Orthorhombic Ga3AlP2N2 from first principles

Ga3AlP2N2 was modelled from Ga3AlP2As2 (Amm2; itself made from GaAs by substitution) by replacing As by N.

How was it computed?
Structure relaxed by r2SCAN in our DFT code. Also run on that structure: the hybrid HSE06 (VASP). Relaxed separately: PBEsol (our DFT code).

Computing times, on virtual CPUs of a shared AMD EPYC server
Method | k-points | One run
r2SCAN (our DFT code) | 6×4×4 | 27 s on 1 CPU
PBEsol (our DFT code) | 6×4×4 | 15 s on 1 CPU
r2SCAN+D3(BJ)-ATM (our DFT code) | 6×4×4 | 1.8 min on 1 CPU
TASK (VASP) | 6×4×4 | not given
r2SCAN0 (VASP) | 3×2×2 | not given
HSE06 (VASP) | 4×3×3 | not given
One run is the wall time to compute the 8-atom cell from scratch, at fixed geometry with those k-points, plus any analysis of its bands, orbitals and charges, which differs between methods. Semilocal runs correct the energies, forces and stresses of HSE06 (VASP) for a coarse k-mesh, and a single run's time leaves them out.

The formation energy's elemental references include orthorhombic P. The HSE06 k-mesh is coarse, which can put its gap about 0.1 eV off.

Where are the atoms?
data_Ga3AlP2N2
_symmetry_space_group_name_H-M 'Amm2'
_symmetry_Int_Tables_number 38
_cell_length_a 3.531
_cell_length_b 7.017
_cell_length_c 9.874
_cell_angle_alpha 90
_cell_angle_beta 90
_cell_angle_gamma 90
loop_
_atom_site_label
_atom_site_fract_x
_atom_site_fract_y
_atom_site_fract_z
Al1 0.5 0 0.5259
P1 0 0 0.8762
P2 0 0 0.3751
Ga1 0 0.2501 0.2284
Ga2 0.5 0 0.022
N1 0.5 0.2562 0.122

What does the calculation predict?
Property | Method and value
Band gap (eV) | r2SCAN gives 0.00, HSE06 gives 0.41, PBEsol gives 0.00
Formation energy (eV/atom) | r2SCAN gives −0.465, PBEsol gives −0.380
Volume per atom (Å³) | r2SCAN gives 15.29, PBEsol gives 15.24
Bulk modulus (GPa) | PBEsol gives 120

It has no band gap in r2SCAN. r2SCAN0 typically makes a semiconductor's gap 0.7 eV too wide. The hybrid r2SCAN0 in the program VASP disagrees on the band gap, giving 1.33 eV.

What is known of its stability?
At 0 K, r2SCAN finds no imaginary vibration at the zone centre.